Crystal record: Zr2RhAu (P4/mmm)

Zr2RhAu was built from Zr2PdAu (P4/mmm) by replacing Pd by Rh.

PBEsol: plane-wave DFT (our DFT code), gave the structure
PET-MAD-S 1.6: machine-learned potential, relaxed for itself

Computing times, on virtual CPUs of a shared AMD EPYC server
Method | k-points | One run
PBEsol (our DFT code) | 9×9×9 | 18 s on 1 CPU
r2SCAN (our DFT code) | 9×9×9 | 46 s on 1 CPU
MS-PBEl (VASP) | 9×9×9 | not given
HSE06 (our DFT code) | 7×7×7 | 52 s on 2 CPUs
PET-MAD-S 1.6 | n/a | under 1 s on 1 CPU
PBEsol+DMFT (w2dynamics) | 14×12×12 | not given
One run is the wall time to compute the 4-atom cell from scratch, at fixed geometry with those k-points, plus any analysis of its bands, orbitals and charges, which differs between methods. DMFT's k-points and times are for primitive cells, which can have fewer atoms, and one run covers its bands and all the iterations of its loop.

PBEsol: This metal's phonons change too much with the k-mesh or smearing to give. The plasma energy is the unscreened one, from the bands' slopes on the Fermi surface, which was sampled on a fine grid of its own, and not on the k-mesh. It is not the plasmon's energy, which is shifted by transitions between bands. Among metals that have been measured, Drude fits to optical data mostly come within 10% of such values for simple and noble metals. They are up to about 40% lower for transition metals and their compounds, and lower still for strongly correlated ones. The mean over directions is a root mean square. Spin-orbit coupling can matter with Au: in tests on metals with 5d elements, it lowered the plasma energy by 5% typically and 17% at most. The product ρλ of resistivity and mean free path follows from the Fermi surface alone, which was sampled on a fine grid of its own, and not on the k-mesh. It assumes one mean free path λ for all electrons, and gives neither ρ nor λ by itself. The smaller it is, the less resistivity a thin film's or wire's surfaces add. As a guide to real films it is rough: among metals that have been measured, fits to resistivity against thickness match it for some, and are larger for most, at times tenfold. The mean over directions is a harmonic one. Spin-orbit coupling can matter with Au: in tests on W and Pt, it raised ρλ by 10 to 25%.

Property | PBEsol | PET-MAD-S 1.6
Formation energy (eV/atom) | −0.586 | −0.619
Volume per atom (Å³) | 17.88 | 18.90
Drude plasma energy (mean over directions), in eV | 6.12 | n/a
Resistivity times mean free path, ρλ (mean over directions), in 10⁻¹⁶ Ω m² | 7.26 | n/a

It has no band gap in PBEsol. It has none in HSE06 either. Dynamical mean-field theory (PBEsol+DMFT in w2dynamics; U = 4.5 eV and J = 0.67 eV on Rh d) describes the paramagnet at 600 K. Such results depend on U and J. The paramagnet is a Fermi liquid. It has a mass enhancement of 1.0 and no large unscreened d moment.

At 0 K, PBEsol finds an imaginary vibration in a supercell of 864 atoms, which may only come from too few k-points, though PBEsol in the program GPAW finds no imaginary vibration at the zone centre.

Tetragonal, P4/mmm (No. 123), with a = 4.271 Å, c = 3.922 Å
Zr 2e (0, 1/2, 1/2)
Rh 1a (0, 0, 0)
Au 1c (1/2, 1/2, 0)